Relaxed structures: YGe

One point defect at a time was put into YGe: Ge-on-Y antisite; C interstitial. The perfect cell has 32 atoms. Its lattice was held, and the atoms relaxed.

YGe (C2/c), relaxed in r2SCAN:
{"group": "C2/c", "cell": {"a": 5.826, "b": 5.826, "c": 11.153, "beta": 105.14}, "sites": [["Ge", "8f", 0.168, 0.1251, 0.0858], ["Y", "8f", 0.194, 0.3749, 0.6378]]}

YGe (C2/c), relaxed in PBEsol:
{"group": "C2/c", "cell": {"a": 5.76, "b": 5.76, "c": 11.032, "beta": 105.13}, "sites": [["Ge", "8f", 0.1674, 0.125, 0.0843], ["Y", "8f", 0.1943, 0.375, 0.6384]]}

A neutral Ge-on-Y antisite in YGe (C2/c), 32-atom cell, relaxed in r2SCAN:
32
Lattice="-8.239 0 0 0 8.239 0 2.0597 2.0597 -10.7659" pbc="T T T"
Y -4.099 2.107 -9.632
Y 0.006 2.062 -9.564
Y -4.1 6.129 -9.59
Y 0.011 6.17 -9.516
Ge -6.167 4.112 -8.98
Ge -2.04 4.113 -9.028
Ge -6.108 8.242 -8.996
Ge -2.11 8.24 -9.04
Ge -1.992 2.046 -7.298
Ge -6.218 2.051 -7.297
Ge -6.212 6.194 -7.276
Ge -1.998 6.195 -7.28
Y -4.093 4.117 -6.648
Y -4.103 8.247 -6.62
Y 0.003 8.243 -6.605
Ge -0.088 4.119 -5.732
Y -6.261 2.116 -4.249
Y -2.021 2.116 -4.223
Y -6.262 6.124 -4.248
Y -2.021 6.124 -4.22
Ge -4.16 4.118 -3.749
Ge -4.139 8.24 -3.686
Ge -0.019 8.241 -3.627
Ge -0.022 4.119 -3.264
Ge -6.166 8.24 -1.84
Ge -2.061 8.233 -1.802
Ge -6.152 4.118 -1.72
Ge -2.063 4.124 -1.665
Y -4.107 2.055 -1.264
Y -4.124 6.184 -1.265
Y -0.003 2.023 -1.165
Y 0.021 6.215 -1.167

A neutral Ge-on-Y antisite in YGe (C2/c), 32-atom cell, relaxed in PBEsol:
32
Lattice="-8.1463 0 0 0 8.1463 0 2.0366 2.0366 -10.6496" pbc="T T T"
Y 0.004 2.041 -9.46
Y -4.07 2.089 -9.503
Y -4.065 6.06 -9.48
Y 0 6.105 -9.435
Ge -6.109 4.075 -8.889
Ge -2.029 4.068 -8.905
Ge -6.057 8.147 -8.893
Ge -2.081 8.151 -8.909
Ge -6.155 2.041 -7.182
Ge -1.987 2.037 -7.18
Ge -6.157 6.111 -7.169
Ge -1.986 6.112 -7.172
Y -4.066 4.073 -6.533
Y -4.069 8.152 -6.528
Y 0.001 8.154 -6.51
Ge -0.023 4.049 -5.971
Y -6.146 2.069 -4.179
Y -2.007 2.068 -4.17
Y -6.15 6.076 -4.183
Y -2.005 6.078 -4.172
Ge -4.077 4.073 -3.621
Ge -4.076 8.145 -3.606
Ge -0.002 8.146 -3.569
Ge -0.005 4.073 -3.377
Ge -6.113 8.146 -1.802
Ge -2.034 8.142 -1.784
Ge -6.084 4.074 -1.73
Ge -2.062 4.079 -1.705
Y -4.065 2.025 -1.218
Y -0.01 2.025 -1.174
Y -4.08 6.121 -1.214
Y 0.008 6.123 -1.17

A neutral C interstitial in YGe (C2/c), 32-atom cell, relaxed in r2SCAN:
33
Lattice="-8.239 0 0 0 8.239 0 2.0597 2.0597 -10.7659" pbc="T T T"
Y -4.125 2.042 -9.559
Y -0.009 2.041 -9.564
Y -4.124 6.161 -9.536
Y -0.009 6.162 -9.404
Ge -6.176 4.086 -8.975
Ge -2.074 4.086 -8.998
Ge -6.175 8.237 -8.984
Ge -2.075 8.236 -9.001
Ge -6.101 2.037 -7.205
Ge -2.156 2.041 -7.215
Ge -6.251 6.158 -7.084
Ge -2.006 6.157 -7.089
Y -4.127 4.123 -6.554
Y -4.125 8.193 -6.563
Y -0.008 3.864 -6.515
C -0.011 6.159 -6.539
Y -0.013 8.453 -6.522
Y -6.335 6.159 -4.204
Y -1.922 6.158 -4.207
Y -6.148 2.044 -4.132
Y -2.109 2.044 -4.134
Ge -4.125 4.134 -3.602
Ge -4.128 8.191 -3.613
Ge -0.011 4.037 -3.493
Ge -0.01 8.289 -3.502
Ge -6.187 4.102 -1.735
Ge -2.07 4.102 -1.709
Ge -6.185 8.222 -1.747
Ge -2.071 8.22 -1.742
Y -4.121 2.044 -1.197
Y -4.123 6.162 -1.221
Y -0.014 6.16 -1.169
Y -0.015 2.041 -1.15

A neutral C interstitial in YGe (C2/c), 32-atom cell, relaxed in PBEsol:
33
Lattice="-8.1463 0 0 0 8.1463 0 2.0366 2.0366 -10.6496" pbc="T T T"
Y -4.08 2.018 -9.467
Y -0.008 2.018 -9.473
Y -4.079 6.092 -9.434
Y -0.008 6.093 -9.317
Ge -6.108 4.039 -8.87
Ge -2.05 4.04 -8.89
Ge -6.108 8.144 -8.878
Ge -2.051 8.143 -8.893
Ge -2.141 2.019 -7.155
Ge -6.022 2.015 -7.144
Ge -6.181 6.089 -7.019
Ge -1.983 6.087 -7.025
Y -4.08 4.08 -6.471
Y -4.078 8.1 -6.482
Y -0.008 3.804 -6.44
C -0.01 6.09 -6.405
Y -0.013 8.374 -6.448
Y -6.276 6.09 -4.172
Y -1.888 6.088 -4.175
Y -6.072 2.021 -4.097
Y -2.091 2.022 -4.098
Ge -4.082 8.09 -3.558
Ge -4.078 4.096 -3.544
Ge -0.009 8.201 -3.459
Ge -0.012 3.986 -3.446
Ge -6.115 4.057 -1.73
Ge -2.049 4.057 -1.701
Ge -6.112 8.127 -1.745
Ge -2.051 8.126 -1.743
Y -4.076 2.021 -1.179
Y -4.078 6.092 -1.194
Y -0.013 6.091 -1.154
Y -0.014 2.019 -1.135
